Trigonal Ni3Se4O2 from first principles

Ni3Se4O2 was derived from NiO2 (P-3m1) by replacing 66.7% of the O by Se in an ordered pattern.

Method
rVV10: plane-wave DFT (our DFT code), gave the structure
r2SCAN+rVV10: meta-GGA DFT (our DFT code), relaxed for itself
TASK: meta-GGA DFT (VASP), at the rVV10 geometry

Computing times, on virtual CPUs of a shared AMD EPYC server
Method | k-points | One run
rVV10 (our DFT code) | 8×8×8 | 1.8 min on 1 CPU
r2SCAN+rVV10 (our DFT code) | 8×8×8 | 1.7 min on 1 CPU
TASK (VASP) | 8×8×8 | not given
HISS+SOC (our DFT code) | 5×5×5 | 7 min on 12 CPUs
HSE06 (our DFT code) | 8×8×8 | 92 s on 16 CPUs
PBEsol+DMFT (w2dynamics) | 6×6×6 | not given
One run is the wall time to compute the 9-atom cell from scratch, at fixed geometry with those k-points, plus any analysis of its bands, orbitals and charges, which differs between methods. DMFT's k-points and times are for primitive cells, which can have fewer atoms, and one run covers its bands and all the iterations of its loop.

An atom moved by 2.0 Å as the cell relaxed, so its bonds may not be those that it was built with. The properties listed below are for a state with no moment on Ni. TASK is a meta-GGA for band gaps, whose exchange depends strongly on the kinetic energy density, with LDA correlation. The density of states is a broadened average over interpolated bands, and can be 20% or more from the value at the Fermi level itself. The geometry comes from the rVV10 functional, which tends to make lattice constants too large, by up to about 3%.

Structure
The crystal is trigonal, R3 (No. 146, hexagonal axes), with a = 6.284 Å, c = 13.764 Å. Its sites are Se 9b (0.0006, 0.2855, 0.1146), 3a (0, 0, 0.8606); O 3a (0, 0, 0.6205), 3a (0, 0, 0.2897); Ni 9b (0.1248, 0.3340, 0.2951).

Properties
Property | rVV10 | r2SCAN+rVV10 | TASK
Formation energy (eV/atom) | −0.281 | −0.280 | n/a
Volume per atom (Å³) | 17.43 | 16.47 | n/a
Bulk modulus (GPa) | 79 | 89 | n/a
Density of states within 0.4 eV of E_F (states/eV per atom) | 0.67 | 0.46 | 0.55
Shear modulus (GPa) | 15 | 19 | n/a

It has no band gap in rVV10. Dynamical mean-field theory (PBEsol+DMFT in w2dynamics; U = 8.9 eV and J = 0.93 eV on Ni d; a static U of 8 eV on O p and 3 eV on Se p) describes the paramagnet at 600 K. Such results depend on U and J, and some true Mott insulators stay metals. The paramagnet is a Fermi liquid. It has a mass enhancement of 1.4 and no large unscreened d moment.

Stability
At 0 K, rVV10 finds no imaginary vibration at the zone centre.